Relaxed structures: Ca3PtPd2Ni6

In Ca3PtPd2Ni6, one Ni atom in 18 was replaced by Co, Ag or Au. All runs used one cell of 36 atoms, in which the atoms and the lattice relaxed.

Ca3PtPd2Ni6 (C2/m), spin-polarized, relaxed in r2SCAN:
{"group": "C2/m", "cell": {"a": 8.711, "b": 5.03, "c": 8.98, "beta": 108.85}, "sites": [["Ca", "2a", 0, 0, 0], ["Ca", "4i", 0.1395, 0, 0.4184], ["Ni", "4i", 0.0841, 0.5, 0.2488], ["Ni", "8j", 0.1676, 0.2483, 0.7512], ["Pd", "4i", 0.1674, 0.5, 0.0024], ["Pt", "2d", 0, 0.5, 0.5]]}

Ca3PtPd2Ni6 (started in C2/m), spin-polarized, relaxed in PBEsol (doubtful: it relaxed to a cell whose proportions differ from the given one's by over 8%):
{"group": "R-3m", "cell": {"a": 4.998, "c": 25.209}, "sites": [["Ca", "3a", 0, 0, 0], ["Ca", "6c", 0, 0, 0.1395], ["Ni", "18h", 0.0019, 0.501, 0.9165], ["Pd", "6c", 0, 0, 0.3325], ["Pt", "3b", 0, 0, 0.5]]}

Co substituting for Ni in Ca3PtPd2Ni6 (C2/m), 1 in 18, spin-polarized, relaxed in r2SCAN:
36
Lattice="-0.0182 -8.7258 0.003 -7.5477 -4.3787 -0.003 2.5048 -1.4461 -8.5198" pbc="T T T"
Ca -2.544 -10.193 -8.509
Pd -5.045 -8.735 -8.501
Pd -0.018 -8.726 -8.478
Ca -0.01 -5.805 -8.509
Pd -2.524 -4.368 -8.501
Ni -3.789 -12.372 -6.403
Ni -5.051 -10.18 -6.402
Ni -0.03 -10.173 -6.394
Ni -3.799 -8.011 -6.4
Ni -1.265 -8.006 -6.388
Ni 1.229 -7.992 -6.394
Ni -2.528 -5.809 -6.4
Ni -1.275 -3.641 -6.402
Ni 1.254 -3.637 -6.403
Ca -2.539 -10.178 -4.96
Ca -5.047 -5.823 -4.969
Ca -0.021 -5.816 -4.96
Pt -5.054 -11.647 -4.262
Pt -2.545 -7.267 -4.267
Pt -0.007 -2.904 -4.262
Ca -5.066 -8.759 -3.588
Ca -0.026 -8.722 -3.557
Ca -2.513 -4.338 -3.588
Ni -6.314 -10.917 -2.12
Ni -3.784 -10.91 -2.116
Ni -2.549 -8.739 -2.116
Ni -6.279 -6.565 -2.124
Co -3.776 -6.556 -2.107
Ni -1.272 -6.528 -2.116
Ni -5.02 -4.384 -2.124
Ni -0.01 -4.372 -2.116
Ni -1.268 -2.178 -2.12
Pd -2.531 -10.181 -0.02
Pd -5.04 -5.827 -0.018
Pd -0.014 -5.822 -0.02
Ca -7.544 -4.381 -0.005

Co substituting for Ni in Ca3PtPd2Ni6 (C2/m), 1 in 18, spin-polarized, relaxed in PBEsol (doubtful: it relaxed to a cell whose proportions differ from the given one's by over 8%):
36
Lattice="-0.0092 -8.665 0.0015 -7.4996 -4.3405 -0.0015 2.4943 -1.4401 -8.4092" pbc="T T T"
Pd -5.001 -8.665 -8.395
Pd -0.012 -8.663 -8.383
Pd -2.505 -4.342 -8.395
Ni -3.755 -12.279 -6.309
Ni -5.011 -10.108 -6.313
Ni -0.021 -10.1 -6.302
Ni -3.766 -7.949 -6.305
Ni -1.257 -7.945 -6.298
Ni 1.228 -7.937 -6.302
Ni -2.508 -5.77 -6.305
Ni -1.26 -3.612 -6.313
Ni 1.248 -3.614 -6.309
Ca -2.512 -10.106 -4.89
Ca -5.013 -5.776 -4.899
Ca -0.012 -5.777 -4.89
Pt -5.011 -11.563 -4.204
Pt -2.53 -7.21 -4.202
Pt -0.001 -2.885 -4.204
Ca -5.015 -8.682 -3.535
Ca -0.016 -8.661 -3.505
Ca -2.497 -4.321 -3.535
Ni -6.258 -10.828 -2.104
Ni -3.75 -10.831 -2.105
Ni -2.53 -8.668 -2.095
Ni -6.217 -6.518 -2.111
Co -3.746 -6.507 -2.073
Ni -1.267 -6.48 -2.095
Ni -4.973 -4.362 -2.111
Ni -0.004 -4.343 -2.105
Ni -1.26 -2.172 -2.104
Pd -2.506 -10.108 -0.02
Ca -5.01 -8.68 0
Pd -4.999 -5.784 -0.014
Pd -0.008 -5.782 -0.02
Ca -7.497 -4.342 -0.003
Ca -2.496 -4.327 0

Ag substituting for Ni in Ca3PtPd2Ni6 (C2/m), 1 in 18, spin-polarized, relaxed in r2SCAN:
36
Lattice="0.0339 -8.7371 -0.0063 -7.5835 -4.3392 0.0063 2.5496 -1.472 -8.548" pbc="T T T"
Pd -2.472 -13.066 -8.512
Ca -2.485 -10.168 -8.517
Pd 0.121 -8.787 -8.505
Pd -2.589 -7.223 -8.507
Ca 0.014 -5.84 -8.517
Pd 2.53 -4.402 -8.512
Ni -1.201 -8.024 -6.454
Ni -3.736 -12.367 -6.42
Ni -5.017 -10.17 -6.406
Ni 0.049 -10.202 -6.422
Ni -3.787 -8.021 -6.409
Ni 1.31 -8.018 -6.422
Ni -2.497 -5.786 -6.409
Ni 1.293 -3.657 -6.42
Ni -1.25 -3.646 -6.406
Ca -2.48 -10.196 -4.975
Ca -5.032 -5.812 -5.009
Ca 0.04 -5.831 -4.975
Pt -5.008 -11.634 -4.274
Pt -2.428 -7.316 -4.329
Pt 0.022 -2.923 -4.274
Ca 0.065 -8.755 -3.62
Ca -5.035 -8.75 -3.6
Ca -2.49 -4.341 -3.6
Ni -2.415 -8.788 -2.16
Ni -1.146 -6.591 -2.16
Ni -6.292 -10.878 -2.123
Ni -3.752 -10.905 -2.124
Ni -6.416 -6.482 -2.096
Ag -3.814 -6.515 -2.128
Ni 0.018 -4.375 -2.124
Ni -5.144 -4.279 -2.096
Ni -1.275 -2.188 -2.123
Pd -2.503 -10.192 -0.025
Ca 0.027 -8.733 -0.029
Pd 0.025 -5.812 -0.025

Ag substituting for Ni in Ca3PtPd2Ni6 (C2/m), 1 in 18, spin-polarized, relaxed in PBEsol (doubtful: it relaxed to a cell whose proportions differ from the given one's by over 8%):
36
Lattice="0.0365 -8.6827 -0.0065 -7.5376 -4.3098 0.0065 2.5357 -1.464 -8.4524" pbc="T T T"
Pd -2.454 -12.986 -8.419
Ca -2.464 -10.103 -8.422
Pd 0.129 -8.736 -8.413
Pd -2.571 -7.177 -8.417
Ca 0.016 -5.807 -8.422
Pd 2.518 -4.374 -8.419
Ni -1.197 -7.971 -6.376
Ni -3.711 -12.287 -6.336
Ni -4.984 -10.109 -6.327
Ni 0.056 -10.141 -6.336
Ni -3.755 -7.964 -6.324
Ni 1.31 -7.97 -6.336
Ni -2.482 -5.758 -6.324
Ni -1.239 -3.622 -6.327
Ni 1.284 -3.635 -6.336
Ca -2.46 -10.131 -4.924
Ca -5.002 -5.774 -4.95
Ca 0.043 -5.796 -4.924
Pt -2.411 -7.27 -4.275
Pt -4.975 -11.558 -4.225
Pt 0.021 -2.905 -4.225
Ca -5.002 -8.69 -3.567
Ca 0.064 -8.698 -3.58
Ca -2.476 -4.315 -3.567
Ni -6.248 -10.8 -2.111
Ni -3.727 -10.835 -2.113
Ni -2.407 -8.73 -2.141
Ag -3.789 -6.474 -2.11
Ni -1.144 -6.543 -2.141
Ni -6.371 -6.443 -2.082
Ni -5.106 -4.254 -2.082
Ni 0.018 -4.347 -2.113
Ni -1.272 -2.182 -2.111
Pd -2.485 -10.128 -0.023
Ca 0.031 -8.68 -0.024
Pd 0.028 -5.776 -0.023

Au substituting for Ni in Ca3PtPd2Ni6 (C2/m), 1 in 18, spin-polarized, relaxed in r2SCAN:
36
Lattice="0.0319 -8.7365 -0.0086 -7.582 -4.3406 0.0086 2.5524 -1.4736 -8.5518" pbc="T T T"
Pd -2.473 -13.063 -8.516
Ca -2.479 -10.164 -8.538
Pd 0.122 -8.789 -8.501
Pd -2.581 -7.228 -8.5
Ca 0.013 -5.848 -8.538
Pd 2.527 -4.404 -8.516
Ni -3.734 -12.369 -6.421
Ni -5.015 -10.174 -6.411
Ni 0.056 -10.205 -6.424
Ni -3.787 -8.023 -6.413
Ni -1.193 -8.029 -6.448
Ni 1.316 -8.023 -6.424
Ni -2.495 -5.785 -6.413
Ni 1.295 -3.659 -6.421
Ni -1.247 -3.647 -6.411
Ca -2.478 -10.197 -4.982
Ca -5.026 -5.816 -4.994
Ca 0.042 -5.833 -4.982
Pt -5.008 -11.633 -4.274
Pt -2.424 -7.319 -4.341
Pt 0.021 -2.924 -4.274
Ca 0.061 -8.753 -3.614
Ca -5.034 -8.749 -3.6
Ca -2.49 -4.343 -3.6
Ni -2.431 -8.784 -2.158
Ni -1.158 -6.579 -2.158
Ni -6.295 -10.881 -2.123
Ni -3.753 -10.904 -2.126
Ni -6.405 -6.497 -2.094
Au -3.82 -6.513 -2.146
Ni 0.017 -4.375 -2.126
Ni -5.126 -4.281 -2.094
Ni -1.274 -2.185 -2.123
Ca 0.026 -8.733 -0.028
Pd 0.027 -5.811 -0.026
Pd -2.536 -1.458 -0.017

Au substituting for Ni in Ca3PtPd2Ni6 (C2/m), 1 in 18, spin-polarized, relaxed in PBEsol (doubtful: it relaxed to a cell whose proportions differ from the given one's by over 8%):
36
Lattice="0.032 -8.683 -0.0082 -7.5357 -4.3138 0.0082 2.5363 -1.4643 -8.4577" pbc="T T T"
Pd -2.458 -12.985 -8.424
Ca -2.463 -10.102 -8.441
Pd 0.126 -8.737 -8.409
Pd -2.565 -7.184 -8.413
Ca 0.014 -5.813 -8.441
Pd 2.513 -4.375 -8.424
Ni -1.193 -7.976 -6.371
Ni -3.713 -12.291 -6.338
Ni -4.984 -10.114 -6.332
Ni 0.057 -10.145 -6.338
Ni -3.757 -7.969 -6.33
Ni 1.31 -7.973 -6.338
Ni -2.481 -5.759 -6.33
Ni -1.237 -3.623 -6.332
Ni 1.284 -3.636 -6.338
Ca -2.462 -10.134 -4.93
Ca -4.998 -5.779 -4.94
Ca 0.041 -5.798 -4.93
Pt -2.412 -7.272 -4.288
Pt -4.978 -11.56 -4.226
Pt 0.018 -2.906 -4.226
Ca -5.004 -8.693 -3.569
Ca 0.057 -8.697 -3.576
Ca -2.478 -4.316 -3.569
Ni -6.252 -10.808 -2.112
Ni -3.731 -10.836 -2.115
Ni -2.425 -8.729 -2.14
Ni -6.36 -6.461 -2.083
Au -3.794 -6.474 -2.125
Ni -1.157 -6.532 -2.14
Ni -5.088 -4.258 -2.083
Ni 0.015 -4.348 -2.115
Ni -1.269 -2.178 -2.112
Ca 0.028 -8.681 -0.023
Pd 0.028 -5.777 -0.024
Pd -2.519 -1.449 -0.016
